Relaxed structures: Hg2SnGeP4

In Hg2SnGeP4, a fraction x of the Hg atoms was replaced by Zn. Every composition used one cell of 8 atoms with 2 of these sites, and the atoms and the lattice relaxed.

Hg2SnGeP4 (I-4), relaxed in HSE06 (our DFT code):
{"group": "I-4", "cell": {"a": 5.812, "c": 11.284}, "sites": [["Ge", "2c", 0, 0.5, 0.25], ["Hg", "2a", 0, 0, 0], ["Hg", "2d", 0, 0.5, 0.75], ["P", "8g", 0.2313, 0.2643, 0.3693], ["Sn", "2b", 0, 0, 0.5]]}

Hg2SnGeP4 (I-4), relaxed in PBEsol+D3(BJ) (VASP):
{"group": "I-4", "cell": {"a": 5.728, "c": 11.171}, "sites": [["Ge", "2c", 0, 0.5, 0.25], ["Hg", "2a", 0, 0, 0], ["Hg", "2d", 0, 0.5, 0.75], ["P", "8g", 0.235, 0.2645, 0.369], ["Sn", "2b", 0, 0, 0.5]]}

Hg2SnGeP4 (I-4), relaxed in CAM-B3LYP+SOC (our DFT code):
{"group": "I-4", "cell": {"a": 5.804, "c": 11.313}, "sites": [["Ge", "2c", 0, 0.5, 0.25], ["Hg", "2a", 0, 0, 0], ["Hg", "2d", 0, 0.5, 0.75], ["P", "8g", 0.2311, 0.2638, 0.3695], ["Sn", "2b", 0, 0, 0.5]]}

ZnHgSnGeP4 (I-4), relaxed in PBEsol (our DFT code):
{"group": "I-4", "cell": {"a": 5.654, "c": 11.093}, "sites": [["Ge", "2c", 0, 0.5, 0.25], ["Hg", "2d", 0, 0.5, 0.75], ["P", "8g", 0.2229, 0.7481, 0.1256], ["Sn", "2b", 0, 0, 0.5], ["Zn", "2a", 0, 0, 0]]}

ZnHgSnGeP4 (I-4), relaxed in r2SCAN (our DFT code):
{"group": "I-4", "cell": {"a": 5.687, "c": 11.114}, "sites": [["Ge", "2c", 0, 0.5, 0.25], ["Hg", "2d", 0, 0.5, 0.75], ["P", "8g", 0.2225, 0.745, 0.1255], ["Sn", "2b", 0, 0, 0.5], ["Zn", "2a", 0, 0, 0]]}

ZnHgSnGeP4 (I-4), relaxed in PBEsol+D3(BJ) (VASP):
{"group": "I-4", "cell": {"a": 5.603, "c": 10.989}, "sites": [["Ge", "2c", 0, 0.5, 0.25], ["Hg", "2d", 0, 0.5, 0.75], ["P", "8g", 0.2224, 0.748, 0.1254], ["Sn", "2b", 0, 0, 0.5], ["Zn", "2a", 0, 0, 0]]}

ZnHgSnGeP4 (I-4), relaxed in SG4 (VASP):
{"group": "I-4", "cell": {"a": 5.644, "c": 11.061}, "sites": [["Ge", "2c", 0, 0.5, 0.25], ["Hg", "2d", 0, 0.5, 0.75], ["P", "8g", 0.2225, 0.7471, 0.1255], ["Sn", "2b", 0, 0, 0.5], ["Zn", "2a", 0, 0, 0]]}

ZnHgSnGeP4 (I-4), relaxed in CAM-B3LYP+SOC (our DFT code):
{"group": "I-4", "cell": {"a": 5.693, "c": 11.148}, "sites": [["Ge", "2c", 0, 0.5, 0.25], ["Hg", "2d", 0, 0.5, 0.75], ["P", "8g", 0.2253, 0.7423, 0.1259], ["Sn", "2b", 0, 0, 0.5], ["Zn", "2a", 0, 0, 0]]}

ZnHgSnGeP4 (I-4), relaxed in AM05 (SIESTA):
{"group": "I-4", "cell": {"a": 5.668, "c": 11.175}, "sites": [["Ge", "2c", 0, 0.5, 0.25], ["Hg", "2d", 0, 0.5, 0.75], ["P", "8g", 0.2244, 0.7502, 0.1258], ["Sn", "2b", 0, 0, 0.5], ["Zn", "2a", 0, 0, 0]]}

Zn2SnGeP4 (I-4), relaxed in HSE06 (our DFT code):
{"group": "I-4", "cell": {"a": 5.571, "c": 11.054}, "sites": [["Ge", "2c", 0, 0.5, 0.25], ["P", "8g", 0.2353, 0.7548, 0.1305], ["Sn", "2b", 0, 0, 0.5], ["Zn", "2a", 0, 0, 0], ["Zn", "2d", 0, 0.5, 0.75]]}

Zn2SnGeP4 (I-4), relaxed in AM05 (SIESTA):
{"group": "I-4", "cell": {"a": 5.548, "c": 11.076}, "sites": [["Ge", "2c", 0, 0.5, 0.25], ["P", "8g", 0.2356, 0.7621, 0.1305], ["Sn", "2b", 0, 0, 0.5], ["Zn", "2a", 0, 0, 0], ["Zn", "2d", 0, 0.5, 0.75]]}
